Crystal record: NbCo2Ag (Fm-3m)

This crystal was built from NbCo2Al (Fm-3m) by replacing Al by Ag.

Method
Structure relaxed by r2SCAN in the program VASP. Relaxed separately: PBEsol (Quantum ESPRESSO), the machine-learned potential PET-OMat-S and LAK (VASP).

Computing times, on virtual CPUs of a shared Intel Xeon server
Method | k-points | One run
r2SCAN (VASP) | 11×11×11 | not given
r2SCAN (GPAW) | 11×11×11 | 2.3 min on 2 CPUs
PBEsol (Quantum ESPRESSO) | 11×11×11 | not given
LAK (VASP) | 11×11×11 | not given
TM (VASP) | 11×11×11 | not given
RPA@PBEsol (VASP) | n/a | not given
PET-OMat-S | n/a | under 1 s on 1 CPU
PBEsol+DMFT (w2dynamics) | 18×18×18 | not given
One run is the wall time to compute the 4-atom cell from scratch, at fixed geometry with those k-points, plus any analysis of its bands, orbitals and charges, which differs between methods. The RPA's time for a cell covers about twenty starts of its program, on the primitive cell and several k-meshes, which count as one run. DMFT's k-points and times are for primitive cells, which can have fewer atoms, and one run covers its bands and all the iterations of its loop.

The properties listed below are for a state with no moment on Co. The Fermi velocity is from interpolated bands, which at times puts it 10 to 20% too low. The density of states is a broadened average over interpolated bands, and can be 20% or more from the value at the Fermi level itself.

Properties
Property | Method and value
Formation energy (eV/atom) | r2SCAN gives 0.263, PBEsol gives 0.135, PET-OMat-S gives 0.159, LAK gives 0.485
Volume per atom (Å³) | r2SCAN gives 13.44, PBEsol gives 13.20, PET-OMat-S gives 13.83, LAK gives 14.21
Bulk modulus (GPa) | PET-OMat-S gives 184
Density of states at E_F (states/eV per atom) | r2SCAN gives 0.42, PBEsol gives 0.44, LAK gives 0.43
Mean Fermi velocity (10⁵ m/s) | r2SCAN gives 3.3, PBEsol gives 3.3, LAK gives 2.7

It has no band gap in r2SCAN, and the states at the Fermi level are mainly Co d. Dynamical mean-field theory (PBEsol+DMFT in w2dynamics; U = 7.3 eV and J = 0.88 eV on Co d; U = 3 eV and J = 0.48 eV on Nb d) describes the paramagnet at 600 K. Such results depend on U and J. The paramagnet is a Fermi liquid. It has a mass enhancement of 1.5 and no large unscreened d moment.

Stability
At 0 K, PET-OMat-S finds no imaginary vibration in a supercell of 32 atoms. In r2SCAN it is unstable against its elements. The RPA's numerical error is about 5 meV per atom in a crystal with a clear gap and 15 in one without (40 in a magnetic metal), or at times three times that, so it doesn't resolve smaller differences. Its formation energies count from magnetic elements whose own energies can be 0.1 to 0.2 eV per atom off. In RPA@PBEsol (VASP), at the r2SCAN geometry and so with some strain energy, this crystal's formation energy from the elements is 0.154 eV/atom.

Structure
data_NbCo2Ag
_symmetry_space_group_name_H-M 'Fm-3m'
_symmetry_Int_Tables_number 225
_cell_length_a 5.992
_cell_length_b 5.992
_cell_length_c 5.992
_cell_angle_alpha 90
_cell_angle_beta 90
_cell_angle_gamma 90
loop_
_atom_site_label
_atom_site_fract_x
_atom_site_fract_y
_atom_site_fract_z
Ag1 0 0 0.5
Co1 0.25 0.25 0.25
Nb1 0 0 0